Relaxed structures: CaZn4Si3

One point defect at a time was put into CaZn4Si3: Si vacancy (8-fold site); Zn-on-Si antisite (5-fold site); Si interstitial. The perfect cell has 32 atoms. Its lattice was held, and the atoms relaxed.

CaZn4Si3 (P4/mmm), relaxed in r2SCAN+D3(BJ)-ATM:
{"group": "P4/mmm", "cell": {"a": 4.217, "c": 7.724}, "sites": [["Ca", "1a", 0, 0, 0], ["Si", "1b", 0, 0, 0.5], ["Si", "2h", 0.5, 0.5, 0.1507], ["Zn", "4i", 0, 0.5, 0.3198]]}

A neutral Si vacancy (8-fold site) in CaZn4Si3 (P4/mmm), 32-atom cell, relaxed in r2SCAN:
{"group": "I4/mmm", "cell": {"a": 8.478, "c": 15.512}, "sites": [["Ca", "4d", 0, 0.5, 0.25], ["Ca", "4e", 0, 0, 0.2545], ["Si", "2b", 0, 0, 0.5], ["Si", "4c", 0, 0.5, 0], ["Si", "16m", 0.248, 0.248, 0.1738], ["Zn", "16n", 0, 0.2343, 0.0825], ["Zn", "16n", 0, 0.254, 0.4102]]}

A neutral Si vacancy (8-fold site) in CaZn4Si3 (P4/mmm), 32-atom cell, relaxed in PBEsol:
{"group": "I4/mmm", "cell": {"a": 8.455, "c": 15.336}, "sites": [["Ca", "4d", 0, 0.5, 0.25], ["Ca", "4e", 0, 0, 0.255], ["Si", "2b", 0, 0, 0.5], ["Si", "4c", 0, 0.5, 0], ["Si", "16m", 0.2477, 0.2477, 0.1734], ["Zn", "16n", 0, 0.2318, 0.0824], ["Zn", "16n", 0, 0.254, 0.4102]]}

A neutral Si vacancy (8-fold site) in CaZn4Si3 (P4/mmm), 32-atom cell, relaxed in r2SCAN+D3(BJ)-ATM:
{"group": "I4/mmm", "cell": {"a": 8.434, "c": 15.447}, "sites": [["Ca", "4d", 0, 0.5, 0.25], ["Ca", "4e", 0, 0, 0.2547], ["Si", "2b", 0, 0, 0.5], ["Si", "4c", 0, 0.5, 0], ["Si", "16m", 0.2479, 0.2479, 0.1738], ["Zn", "16n", 0, 0.2338, 0.0825], ["Zn", "16n", 0, 0.2539, 0.4103]]}

A neutral Zn-on-Si antisite (5-fold site) in CaZn4Si3 (P4/mmm), 32-atom cell, relaxed in r2SCAN:
{"group": "I4mm", "cell": {"a": 8.478, "c": 15.512}, "sites": [["Ca", "8c", 0.2487, 0.2487, 0.2506], ["Si", "2a", 0, 0, 0.174], ["Si", "2a", 0, 0, 0.6753], ["Si", "2a", 0, 0, 0.8256], ["Si", "4b", 0, 0.5, 0.1752], ["Si", "4b", 0, 0.5, 0.3261], ["Si", "8c", 0.2494, 0.2494, 0.4997], ["Zn", "2a", 0, 0, 0.3221], ["Zn", "8d", 0, 0.2433, 0.4097], ["Zn", "8d", 0, 0.2476, 0.0894], ["Zn", "8d", 0, 0.2507, 0.5899], ["Zn", "8d", 0, 0.2508, 0.9107]]}

A neutral Zn-on-Si antisite (5-fold site) in CaZn4Si3 (P4/mmm), 32-atom cell, relaxed in PBEsol:
{"group": "I4mm", "cell": {"a": 8.455, "c": 15.336}, "sites": [["Ca", "8c", 0.2491, 0.2491, 0.2505], ["Si", "2a", 0, 0, 0.1732], ["Si", "2a", 0, 0, 0.6748], ["Si", "2a", 0, 0, 0.8264], ["Si", "4b", 0, 0.5, 0.1746], ["Si", "4b", 0, 0.5, 0.3269], ["Si", "8c", 0.2492, 0.2492, 0.4997], ["Zn", "2a", 0, 0, 0.3225], ["Zn", "8d", 0, 0.2437, 0.4098], ["Zn", "8d", 0, 0.248, 0.0892], ["Zn", "8d", 0, 0.2506, 0.9111], ["Zn", "8d", 0, 0.2506, 0.5897]]}

A neutral Zn-on-Si antisite (5-fold site) in CaZn4Si3 (P4/mmm), 32-atom cell, relaxed in r2SCAN+D3(BJ)-ATM:
{"group": "I4mm", "cell": {"a": 8.434, "c": 15.447}, "sites": [["Ca", "8c", 0.2487, 0.2487, 0.2506], ["Si", "2a", 0, 0, 0.1741], ["Si", "2a", 0, 0, 0.6753], ["Si", "2a", 0, 0, 0.8256], ["Si", "4b", 0, 0.5, 0.1752], ["Si", "4b", 0, 0.5, 0.3262], ["Si", "8c", 0.2494, 0.2494, 0.4997], ["Zn", "2a", 0, 0, 0.3221], ["Zn", "8d", 0, 0.2434, 0.4097], ["Zn", "8d", 0, 0.2477, 0.0894], ["Zn", "8d", 0, 0.2507, 0.5899], ["Zn", "8d", 0, 0.2508, 0.9107]]}

A neutral Si interstitial in CaZn4Si3 (P4/mmm), 32-atom cell, relaxed in r2SCAN:
{"group": "C2", "cell": {"a": 17.678, "b": 8.478, "c": 8.478, "beta": 118.66}, "sites": [["Ca", "4c", 0.2449, 0.2465, 0.9968], ["Ca", "4c", 0.2476, 0.2459, 0.495], ["Si", "2a", 0, 0.9352, 0], ["Si", "4c", 0.0008, 0.7577, 0.2406], ["Si", "4c", 0.0012, 0.2545, 0.7514], ["Si", "4c", 0.165, 0.5005, 0.6652], ["Si", "4c", 0.174, 0.9943, 0.6738], ["Si", "4c", 0.176, 0.4796, 0.1764], ["Si", "4c", 0.1836, 0.9896, 0.1837], ["Zn", "4c", 0.0849, 0.7518, 0.586], ["Zn", "4c", 0.0871, 0.5052, 0.3329], ["Zn", "4c", 0.0873, 0.5079, 0.8419], ["Zn", "4c", 0.0875, 0.2452, 0.5859], ["Zn", "4c", 0.089, 0.231, 0.0902], ["Zn", "4c", 0.0955, 0.0102, 0.3464], ["Zn", "4c", 0.0958, 0.0073, 0.8448], ["Zn", "4c", 0.1093, 0.7301, 0.1076]]}

A neutral Si interstitial in CaZn4Si3 (P4/mmm), 32-atom cell, relaxed in PBEsol:
{"group": "C2", "cell": {"a": 17.512, "b": 8.455, "c": 8.455, "beta": 118.87}, "sites": [["Ca", "4c", 0.2433, 0.2469, 0.995], ["Ca", "4c", 0.2497, 0.2457, 0.4966], ["Si", "2a", 0, 0.946, 0], ["Si", "4c", 0.0026, 0.7586, 0.2422], ["Si", "4c", 0.003, 0.2522, 0.7534], ["Si", "4c", 0.1632, 0.501, 0.6637], ["Si", "4c", 0.1744, 0.4788, 0.1751], ["Si", "4c", 0.1746, 0.9951, 0.6744], ["Si", "4c", 0.1847, 0.9894, 0.185], ["Zn", "4c", 0.0847, 0.7533, 0.5879], ["Zn", "4c", 0.0862, 0.5024, 0.3319], ["Zn", "4c", 0.0865, 0.5093, 0.8417], ["Zn", "4c", 0.0874, 0.2442, 0.5834], ["Zn", "4c", 0.0897, 0.2307, 0.0931], ["Zn", "4c", 0.0965, 0.0103, 0.3478], ["Zn", "4c", 0.0969, 0.0029, 0.8456], ["Zn", "4c", 0.1079, 0.7313, 0.1039]]}

A neutral Si interstitial in CaZn4Si3 (P4/mmm), 32-atom cell, relaxed in r2SCAN+D3(BJ)-ATM:
{"group": "C2", "cell": {"a": 17.6, "b": 8.434, "c": 8.434, "beta": 118.63}, "sites": [["Ca", "4c", 0.2455, 0.2462, 0.9975], ["Ca", "4c", 0.2474, 0.2458, 0.495], ["Si", "2a", 0, 0.938, 0], ["Si", "4c", 0.0006, 0.7583, 0.2404], ["Si", "4c", 0.0008, 0.2546, 0.7509], ["Si", "4c", 0.1649, 0.5001, 0.6651], ["Si", "4c", 0.1743, 0.9939, 0.6742], ["Si", "4c", 0.1758, 0.4793, 0.176], ["Si", "4c", 0.1837, 0.9895, 0.1839], ["Zn", "4c", 0.0848, 0.7516, 0.5856], ["Zn", "4c", 0.087, 0.5058, 0.3327], ["Zn", "4c", 0.0872, 0.5077, 0.8418], ["Zn", "4c", 0.0876, 0.2445, 0.5865], ["Zn", "4c", 0.0891, 0.2311, 0.09], ["Zn", "4c", 0.0958, 0.0098, 0.347], ["Zn", "4c", 0.096, 0.0077, 0.8448], ["Zn", "4c", 0.1088, 0.7302, 0.1077]]}
